Computed properties of Ta2SiGe3 (Amm2)

This crystal was modelled from WSi2 (I4/mmm) by replacing 75% of the Si by Ge in an ordered pattern, then replacing W by Ta.

GPAW relaxed the cell in PBE, with GPAW's PBE PAW data sets, plane waves to 500 eV, Gaussian smearing of 0.1 eV. A copy was also relaxed with the machine-learned potential PET-OMat-S.

Computing times, on virtual CPUs of a shared server
Method | k-points | One run
PBE (GPAW) | 9×9×8 | 3.6 min on 2 CPUs
r2SCAN (VASP) | 9×9×8 | not given
PET-OMat-S | n/a | under 1 s on 1 CPU
One run is the wall time to compute the 6-atom cell from scratch, at fixed geometry with those k-points, plus any analysis of its bands, orbitals and charges, which differs between methods.

The density of states is a broadened average over interpolated bands, and can be 20% or more from the value at the Fermi level itself.

data_Ta2SiGe3
_symmetry_space_group_name_H-M 'Amm2'
_symmetry_Int_Tables_number 38
_cell_length_a 4.773
_cell_length_b 4.77
_cell_length_c 8.458
_cell_angle_alpha 90
_cell_angle_beta 90
_cell_angle_gamma 90
loop_
_atom_site_label
_atom_site_fract_x
_atom_site_fract_y
_atom_site_fract_z
Ge1 0 0 0.3354
Ge2 0.5 0 0.8339
Ge3 0.5 0 0.1654
Si1 0 0 0.662
Ta1 0 0 0.0004
Ta2 0.5 0 0.5028

At 0 K, PET-OMat-S finds no imaginary vibration in a supercell of 48 atoms.

Method | Formation energy (eV/atom) | Volume per atom (Å³) | Bulk modulus (GPa) | Density of states at E_F (states/eV per atom)
PBE | −0.227 | 16.05 | n/a | 0.29
PET-OMat-S | −0.208 | 16.05 | 147 | n/a

It has no band gap in PBE, and the states at the Fermi level are mainly Ta d.